Relaxed structures: LuBO3

In LuBO3, a fraction x of the Lu atoms was replaced by Sc. Every composition used one cell of 10 atoms with 2 of these sites, and the atoms and the lattice relaxed.

LuBO3 (R-3c), relaxed in r2SCAN (our DFT code):
{"group": "R-3c", "cell": {"a": 4.915, "c": 16.155}, "sites": [["B", "6a", 0, 0, 0.25], ["Lu", "6b", 0, 0, 0], ["O", "18e", 0, 0.2804, 0.75]]}

LuBO3 (R-3c), relaxed in SCAN+rVV10 (VASP):
{"group": "R-3c", "cell": {"a": 4.916, "c": 15.945}, "sites": [["B", "6a", 0, 0, 0.25], ["Lu", "6b", 0, 0, 0], ["O", "18e", 0, 0.2802, 0.25]]}

LuScB2O6 (R-3), relaxed in r2SCAN (our DFT code):
{"group": "R-3", "cell": {"a": 4.838, "c": 15.721}, "sites": [["B", "6c", 0, 0, 0.2535], ["Lu", "3b", 0, 0, 0.5], ["O", "18f", 0.0131, 0.291, 0.7475], ["Sc", "3a", 0, 0, 0]]}

LuScB2O6 (R-3), relaxed in SCAN+rVV10 (VASP):
{"group": "R-3", "cell": {"a": 4.835, "c": 15.58}, "sites": [["B", "6c", 0, 0, 0.2533], ["Lu", "3b", 0, 0, 0.5], ["O", "18f", 0.0128, 0.7219, 0.7476], ["Sc", "3a", 0, 0, 0]]}

ScBO3 (R-3c), relaxed in SCAN+rVV10 (VASP):
{"group": "R-3c", "cell": {"a": 4.762, "c": 15.208}, "sites": [["B", "6a", 0, 0, 0.25], ["O", "18e", 0, 0.2891, 0.75], ["Sc", "6b", 0, 0, 0]]}
